Relaxed structures: KMgBi

In KMgBi, every Bi atom was replaced by P, As or Sb. Each began in the structure of KMgBi, and the atoms and the lattice relaxed within its symmetry.

KMgBi (P4/nmm), relaxed in RPBE (VASP):
{"group": "P4/nmm", "origin": 2, "cell": {"a": 5.014, "c": 8.695}, "sites": [["Bi", "2c", 0.25, 0.25, 0.7976], ["K", "2c", 0.25, 0.25, 0.3447], ["Mg", "2a", 0.25, 0.75, 0]]}

KMgBi (P4/nmm), relaxed in r2SCAN (VASP):
{"group": "P4/nmm", "origin": 2, "cell": {"a": 4.908, "c": 8.413}, "sites": [["Bi", "2c", 0.25, 0.25, 0.795], ["K", "2c", 0.25, 0.25, 0.3487], ["Mg", "2a", 0.25, 0.75, 0]]}

KMgBi (P4/nmm), relaxed in PW91 (SIESTA):
{"group": "P4/nmm", "origin": 2, "cell": {"a": 4.931, "c": 8.517}, "sites": [["Bi", "2c", 0.25, 0.25, 0.7919], ["K", "2c", 0.25, 0.25, 0.348], ["Mg", "2a", 0.25, 0.75, 0]]}

KMgP (P4/nmm), relaxed in RPBE (VASP):
{"group": "P4/nmm", "origin": 2, "cell": {"a": 4.516, "c": 7.804}, "sites": [["K", "2c", 0.25, 0.25, 0.3556], ["Mg", "2a", 0.25, 0.75, 0], ["P", "2c", 0.25, 0.25, 0.8175]]}

KMgP (P4/nmm), relaxed in PW91 (SIESTA):
{"group": "P4/nmm", "origin": 2, "cell": {"a": 4.482, "c": 7.62}, "sites": [["K", "2c", 0.25, 0.25, 0.3588], ["Mg", "2a", 0.25, 0.75, 0], ["P", "2c", 0.25, 0.25, 0.8114]]}

KMgAs (P4/nmm), relaxed in RPBE (VASP):
{"group": "P4/nmm", "origin": 2, "cell": {"a": 4.637, "c": 8.033}, "sites": [["As", "2c", 0.25, 0.25, 0.8118], ["K", "2c", 0.25, 0.25, 0.3533], ["Mg", "2a", 0.25, 0.75, 0]]}

KMgAs (P4/nmm), relaxed in PW91 (SIESTA):
{"group": "P4/nmm", "origin": 2, "cell": {"a": 4.586, "c": 7.857}, "sites": [["As", "2c", 0.25, 0.25, 0.8059], ["K", "2c", 0.25, 0.25, 0.3561], ["Mg", "2a", 0.25, 0.75, 0]]}

KMgSb (P4/nmm), relaxed in PBEsol (GPAW):
{"group": "P4/nmm", "origin": 2, "cell": {"a": 4.774, "c": 8.169}, "sites": [["K", "2c", 0.25, 0.25, 0.3513], ["Mg", "2a", 0.25, 0.75, 0], ["Sb", "2c", 0.25, 0.25, 0.797]]}

KMgSb (P4/nmm), relaxed in RPBE (VASP):
{"group": "P4/nmm", "origin": 2, "cell": {"a": 4.91, "c": 8.5}, "sites": [["K", "2c", 0.25, 0.25, 0.3489], ["Mg", "2a", 0.25, 0.75, 0], ["Sb", "2c", 0.25, 0.25, 0.8024]]}

KMgSb (P4/nmm), relaxed in PW91 (SIESTA):
{"group": "P4/nmm", "origin": 2, "cell": {"a": 4.84, "c": 8.359}, "sites": [["K", "2c", 0.25, 0.25, 0.3512], ["Mg", "2a", 0.25, 0.75, 0], ["Sb", "2c", 0.25, 0.25, 0.7969]]}

KMgSb (P4/nmm), held on the lattice of KMgBi, relaxed in PBEsol (GPAW):
{"group": "P4/nmm", "origin": 2, "cell": {"a": 4.866, "c": 8.333}, "sites": [["K", "2c", 0.25, 0.25, 0.3471], ["Mg", "2a", 0.25, 0.75, 0], ["Sb", "2c", 0.25, 0.25, 0.8024]]}

KMgSb (P4/nmm), held on the lattice of KMgBi, relaxed in RPBE (VASP):
{"group": "P4/nmm", "origin": 2, "cell": {"a": 5.014, "c": 8.697}, "sites": [["K", "2c", 0.25, 0.25, 0.3421], ["Mg", "2a", 0.25, 0.75, 0], ["Sb", "2c", 0.25, 0.25, 0.8088]]}

KMgSb (P4/nmm), held on the lattice of KMgBi, relaxed in PW91 (SIESTA):
{"group": "P4/nmm", "origin": 2, "cell": {"a": 4.931, "c": 8.516}, "sites": [["K", "2c", 0.25, 0.25, 0.347], ["Mg", "2a", 0.25, 0.75, 0], ["Sb", "2c", 0.25, 0.25, 0.8022]]}
